Tetragonal TiMoWAl from first principles

This crystal was derived from TiTaWAl (P4mm) by replacing Ta by Mo.

Method
Structure relaxed by r2SCAN in our DFT code. Relaxed separately: PBEsol (our DFT code).

Computing times, on virtual CPUs of a shared AMD EPYC server
Method | k-points | One run
r2SCAN (our DFT code) | 12×12×7 | 40 s on 1 CPU
PBEsol (our DFT code) | 12×12×7 | 28 s on 1 CPU
rSCAN (GPAW) | 12×12×7 | not given
HSE06 (our DFT code) | 10×10×6 | 39 s on 4 CPUs
HISS+SOC (our DFT code) | 10×10×6 | 2.2 min on 12 CPUs
RPA@r2SCAN (VASP) | n/a | not given
PBEsol+DMFT (w2dynamics) | 18×18×10 | not given
One run is the wall time to compute the 4-atom cell from scratch, at fixed geometry with those k-points, plus any analysis of its bands, orbitals and charges, which differs between methods. The RPA's time for a cell covers about twenty starts of its program, on the primitive cell and several k-meshes, which count as one run. DMFT's k-points and times are for primitive cells, which can have fewer atoms, and one run covers its bands and all the iterations of its loop.

The plasma energy is the unscreened one, from the bands' slopes on the Fermi surface, which was sampled on a fine grid of its own, and not on the k-mesh. It is not the plasmon's energy, which is shifted by transitions between bands. Among metals that have been measured, Drude fits to optical data mostly come within 10% of such values for simple and noble metals. They are up to about 40% lower for transition metals and their compounds, and lower still for strongly correlated ones. The mean over directions is a root mean square, and can be far from the value in any one direction: here the values in the basal plane and along c differ by a factor of up to 1.8. Spin-orbit coupling can matter with W: in tests on metals with 5d elements, it lowered the plasma energy by 5% typically and 17% at most. The resistivity is only the part that phonons cause in a perfect, ordered crystal, by the Boltzmann equation with harmonic phonons and no thermal expansion. In tests, half of 74 compounds measured 1.1 to 2 times r2SCAN's value, or 1.2 to 2.1 times PBEsol's, in part from their defects. A quarter measured more, carbides often several times as much, and a few about a third less than was computed. Spin-orbit coupling is left out, and can matter with W: in tests with Ta, W, Re, Ir and Pt, leaving it out put the resistivity 4 to 36% low. The mean over directions is the inverse of the mean conductivity, and is near a polycrystal's value.

Properties
Property | r2SCAN | PBEsol
Formation energy (eV/atom) | −0.220 | −0.198
Volume per atom (Å³) | 15.71 | 15.45
Resistivity from phonons at 300 K (mean over directions), in μΩ cm | 25.8 | 27.1
Drude plasma energy (mean over directions), in eV | 3.08 | 3.19

It has no band gap in r2SCAN, and the states at the Fermi level are mainly Mo d and Ti d. It has none in HSE06 or HISS+SOC either. The force field EAM has no result, as it relaxes the crystal to another structure. Dynamical mean-field theory (PBEsol+DMFT in w2dynamics; U = 3.2 eV and J = 0.53 eV on Mo d; U = 3.7 eV and J = 0.57 eV on Ti d) describes the paramagnet at 600 K. Such results depend on U and J. The paramagnet is a Fermi liquid. It has a mass enhancement of 1.1 and no large unscreened d moment.

Stability
At 0 K, r2SCAN finds no imaginary vibration in a supercell of 128 atoms. The RPA's numerical error is about 5 meV per atom in a crystal with a clear gap and 15 in one without, or at times three times that, so it doesn't resolve smaller differences. In RPA@r2SCAN (VASP), at the r2SCAN geometry, this crystal's formation energy from the elements is −0.180 eV/atom.

Structure
data_TiMoWAl
_symmetry_space_group_name_H-M 'P4mm'
_symmetry_Int_Tables_number 99
_cell_length_a 3.226
_cell_length_b 3.226
_cell_length_c 6.037
_cell_angle_alpha 90
_cell_angle_beta 90
_cell_angle_gamma 90
loop_
_atom_site_label
_atom_site_fract_x
_atom_site_fract_y
_atom_site_fract_z
Al1 0.5 0.5 0.7344
Ti1 0 0 0.9988
Mo1 0 0 0.4893
W1 0.5 0.5 0.247